Relaxed structures: Sc6Si2C

In Sc6Si2C, one Sc atom in 24 was replaced by Zr, Hf or W. All runs used one cell of 36 atoms, in which the atoms and the lattice relaxed.

Sc6Si2C (Fm-3m), relaxed in PBEsol:
{"group": "Fm-3m", "cell": {"a": 8.671}, "sites": [["C", "4a", 0, 0, 0], ["Sc", "24e", 0, 0, 0.2486], ["Si", "8c", 0.25, 0.25, 0.25]]}

Sc6Si2C (Fm-3m), relaxed in HSE06:
{"group": "Fm-3m", "cell": {"a": 8.758}, "sites": [["C", "4a", 0, 0, 0], ["Sc", "24e", 0, 0, 0.2474], ["Si", "8c", 0.25, 0.25, 0.25]]}

Zr substituting for Sc in Sc6Si2C (Fm-3m), 1 in 24, relaxed in r2SCAN:
{"group": "P4mm", "cell": {"a": 8.758, "c": 8.766}, "sites": [["C", "1a", 0, 0, 0], ["C", "1b", 0.5, 0.5, 0.9937], ["C", "2c", 0, 0.5, 0.4996], ["Sc", "1a", 0, 0, 0.2474], ["Sc", "1a", 0, 0, 0.7518], ["Sc", "1b", 0.5, 0.5, 0.7521], ["Sc", "2c", 0, 0.5, 0.2518], ["Sc", "2c", 0, 0.5, 0.7476], ["Sc", "4e", 0, 0.2483, 0.9984], ["Sc", "4e", 0, 0.2516, 0.4991], ["Sc", "4f", 0.2486, 0.5, 0.4991], ["Sc", "4f", 0.2523, 0.5, 0.0044], ["Si", "4d", 0.2491, 0.2491, 0.7493], ["Si", "4d", 0.251, 0.251, 0.2505], ["Zr", "1b", 0.5, 0.5, 0.2533]]}

Zr substituting for Sc in Sc6Si2C (Fm-3m), 1 in 24, relaxed in PBEsol:
{"group": "P4mm", "cell": {"a": 8.667, "c": 8.679}, "sites": [["C", "1a", 0, 0, 0.0002], ["C", "1b", 0.5, 0.5, 0.9946], ["C", "2c", 0, 0.5, 0.4995], ["Sc", "1a", 0, 0, 0.2482], ["Sc", "1a", 0, 0, 0.7515], ["Sc", "1b", 0.5, 0.5, 0.7516], ["Sc", "2c", 0, 0.5, 0.2513], ["Sc", "2c", 0, 0.5, 0.748], ["Sc", "4e", 0, 0.2488, 0.9988], ["Sc", "4e", 0, 0.2512, 0.4993], ["Sc", "4f", 0.2491, 0.5, 0.4993], ["Sc", "4f", 0.2515, 0.5, 0.003], ["Si", "4d", 0.2493, 0.2493, 0.7497], ["Si", "4d", 0.2511, 0.2511, 0.2507], ["Zr", "1b", 0.5, 0.5, 0.2525]]}

Zr substituting for Sc in Sc6Si2C (Fm-3m), 1 in 24, relaxed in HSE06:
{"group": "P4mm", "cell": {"a": 8.751, "c": 8.766}, "sites": [["C", "1a", 0, 0, 0.9999], ["C", "1b", 0.5, 0.5, 0.9923], ["C", "2c", 0, 0.5, 0.4999], ["Sc", "1a", 0, 0, 0.2462], ["Sc", "1a", 0, 0, 0.7529], ["Sc", "1b", 0.5, 0.5, 0.7527], ["Sc", "2c", 0, 0.5, 0.2527], ["Sc", "2c", 0, 0.5, 0.7469], ["Sc", "4e", 0, 0.2477, 0.9984], ["Sc", "4e", 0, 0.252, 0.4988], ["Sc", "4f", 0.248, 0.5, 0.4986], ["Sc", "4f", 0.2532, 0.5, 0.0054], ["Si", "4d", 0.2487, 0.2487, 0.749], ["Si", "4d", 0.2511, 0.2511, 0.2507], ["Zr", "1b", 0.5, 0.5, 0.2533]]}

Hf substituting for Sc in Sc6Si2C (Fm-3m), 1 in 24, relaxed in r2SCAN:
{"group": "P4mm", "cell": {"a": 8.746, "c": 8.77}, "sites": [["C", "1a", 0, 0, 0.0002], ["C", "1b", 0.5, 0.5, 0.9981], ["C", "2c", 0, 0.5, 0.4994], ["Hf", "1b", 0.5, 0.5, 0.2512], ["Sc", "1a", 0, 0, 0.2472], ["Sc", "1a", 0, 0, 0.7519], ["Sc", "1b", 0.5, 0.5, 0.7546], ["Sc", "2c", 0, 0.5, 0.2518], ["Sc", "2c", 0, 0.5, 0.747], ["Sc", "4e", 0, 0.2485, 0.9988], ["Sc", "4e", 0, 0.2517, 0.4989], ["Sc", "4f", 0.2493, 0.5, 0.499], ["Sc", "4f", 0.2516, 0.5, 0.0034], ["Si", "4d", 0.2493, 0.2493, 0.7497], ["Si", "4d", 0.2527, 0.2527, 0.2504]]}

Hf substituting for Sc in Sc6Si2C (Fm-3m), 1 in 24, relaxed in PBEsol:
{"group": "P4mm", "cell": {"a": 8.659, "c": 8.678}, "sites": [["C", "1a", 0, 0, 0.0003], ["C", "1b", 0.5, 0.5, 0.9984], ["C", "2c", 0, 0.5, 0.4993], ["Hf", "1b", 0.5, 0.5, 0.2513], ["Sc", "1a", 0, 0, 0.2481], ["Sc", "1a", 0, 0, 0.7515], ["Sc", "1b", 0.5, 0.5, 0.7535], ["Sc", "2c", 0, 0.5, 0.2511], ["Sc", "2c", 0, 0.5, 0.7477], ["Sc", "4e", 0, 0.2489, 0.9992], ["Sc", "4e", 0, 0.2513, 0.4991], ["Sc", "4f", 0.2495, 0.5, 0.4994], ["Sc", "4f", 0.251, 0.5, 0.0022], ["Si", "4d", 0.2495, 0.2495, 0.7499], ["Si", "4d", 0.2526, 0.2526, 0.2505]]}

Hf substituting for Sc in Sc6Si2C (Fm-3m), 1 in 24, relaxed in HSE06:
{"group": "P4mm", "cell": {"a": 8.742, "c": 8.77}, "sites": [["C", "1a", 0, 0, 0], ["C", "1b", 0.5, 0.5, 0.9961], ["C", "2c", 0, 0.5, 0.4997], ["Hf", "1b", 0.5, 0.5, 0.2516], ["Sc", "1a", 0, 0, 0.2459], ["Sc", "1a", 0, 0, 0.7528], ["Sc", "1b", 0.5, 0.5, 0.7548], ["Sc", "2c", 0, 0.5, 0.2528], ["Sc", "2c", 0, 0.5, 0.7464], ["Sc", "4e", 0, 0.2479, 0.9987], ["Sc", "4e", 0, 0.2522, 0.4986], ["Sc", "4f", 0.2485, 0.5, 0.4988], ["Sc", "4f", 0.2526, 0.5, 0.0043], ["Si", "4d", 0.249, 0.249, 0.7493], ["Si", "4d", 0.2525, 0.2525, 0.2505]]}

W substituting for Sc in Sc6Si2C (Fm-3m), 1 in 24, relaxed in r2SCAN:
{"group": "P4mm", "cell": {"a": 8.749, "c": 8.658}, "sites": [["C", "1a", 0, 0, 0.9994], ["C", "1b", 0.5, 0.5, 0.9988], ["C", "2c", 0, 0.5, 0.5005], ["Sc", "1a", 0, 0, 0.2488], ["Sc", "1a", 0, 0, 0.7491], ["Sc", "1b", 0.5, 0.5, 0.7568], ["Sc", "2c", 0, 0.5, 0.2498], ["Sc", "2c", 0, 0.5, 0.7485], ["Sc", "4e", 0, 0.2489, 0.0004], ["Sc", "4e", 0, 0.2527, 0.4965], ["Sc", "4f", 0.2531, 0.5, 0.4865], ["Sc", "4f", 0.2542, 0.5, 0.0164], ["Si", "4d", 0.2504, 0.2504, 0.7494], ["Si", "4d", 0.2526, 0.2526, 0.2496], ["W", "1b", 0.5, 0.5, 0.2542]]}

W substituting for Sc in Sc6Si2C (Fm-3m), 1 in 24, relaxed in PBEsol:
{"group": "P4mm", "cell": {"a": 8.654, "c": 8.582}, "sites": [["C", "1a", 0, 0, 0.9997], ["C", "1b", 0.5, 0.5, 0.0004], ["C", "2c", 0, 0.5, 0.5002], ["Sc", "1a", 0, 0, 0.2494], ["Sc", "1a", 0, 0, 0.7492], ["Sc", "1b", 0.5, 0.5, 0.7567], ["Sc", "2c", 0, 0.5, 0.2495], ["Sc", "2c", 0, 0.5, 0.7488], ["Sc", "4e", 0, 0.2495, 0.0006], ["Sc", "4e", 0, 0.252, 0.497], ["Sc", "4f", 0.2527, 0.5, 0.0135], ["Sc", "4f", 0.2532, 0.5, 0.4883], ["Si", "4d", 0.2504, 0.2504, 0.7495], ["Si", "4d", 0.2543, 0.2543, 0.2497], ["W", "1b", 0.5, 0.5, 0.253]]}

W substituting for Sc in Sc6Si2C (Fm-3m), 1 in 24, relaxed in HSE06:
{"group": "P4mm", "cell": {"a": 8.751, "c": 8.644}, "sites": [["C", "1a", 0, 0, 0.9991], ["C", "1b", 0.5, 0.5, 0.9977], ["C", "2c", 0, 0.5, 0.5012], ["Sc", "1a", 0, 0, 0.2479], ["Sc", "1a", 0, 0, 0.7497], ["Sc", "1b", 0.5, 0.5, 0.7567], ["Sc", "2c", 0, 0.5, 0.2505], ["Sc", "2c", 0, 0.5, 0.7483], ["Sc", "4e", 0, 0.2483, 0.001], ["Sc", "4e", 0, 0.2533, 0.496], ["Sc", "4f", 0.2521, 0.5, 0.4858], ["Sc", "4f", 0.2552, 0.5, 0.0169], ["Si", "4d", 0.2501, 0.2501, 0.7492], ["Si", "4d", 0.2527, 0.2527, 0.2496], ["W", "1b", 0.5, 0.5, 0.255]]}
